Relaxed structures: FeCo2Si

Biaxial strain was applied to FeCo2Si in the (001) plane. Positive strain is tensile. The atoms and the rest of the lattice relaxed, so that the only stress is the imposed one.

FeCo2Si (Fm-3m), -1% biaxial strain in the (001) plane, spin-polarized, relaxed in PBEsol (GPAW):
{"group": "I4/mmm", "cell": {"a": 3.896, "c": 5.66}, "sites": [["Co", "4d", 0, 0.5, 0.25], ["Fe", "2a", 0, 0, 0], ["Si", "2b", 0, 0, 0.5]]}

FeCo2Si (Fm-3m), -0.5% biaxial strain in the (001) plane, spin-polarized, relaxed in PBEsol (GPAW):
{"group": "I4/mmm", "cell": {"a": 3.916, "c": 5.61}, "sites": [["Co", "4d", 0, 0.5, 0.25], ["Fe", "2a", 0, 0, 0], ["Si", "2b", 0, 0, 0.5]]}

FeCo2Si (Fm-3m), +0.5% biaxial strain in the (001) plane, spin-polarized, relaxed in PBEsol (GPAW):
{"group": "I4/mmm", "cell": {"a": 3.955, "c": 5.527}, "sites": [["Co", "4d", 0, 0.5, 0.25], ["Fe", "2a", 0, 0, 0], ["Si", "2b", 0, 0, 0.5]]}

FeCo2Si (Fm-3m), +1% biaxial strain in the (001) plane, spin-polarized, relaxed in PBEsol (GPAW):
{"group": "I4/mmm", "cell": {"a": 3.975, "c": 5.491}, "sites": [["Co", "4d", 0, 0.5, 0.25], ["Fe", "2a", 0, 0, 0], ["Si", "2b", 0, 0, 0.5]]}

FeCo2Si (Fm-3m), +1% biaxial strain in the (001) plane, other dimensions held, spin-polarized, relaxed in PBEsol (GPAW):
{"group": "I4/mmm", "cell": {"a": 3.975, "c": 5.566}, "sites": [["Co", "4d", 0, 0.5, 0.25], ["Fe", "2a", 0, 0, 0], ["Si", "2b", 0, 0, 0.5]]}
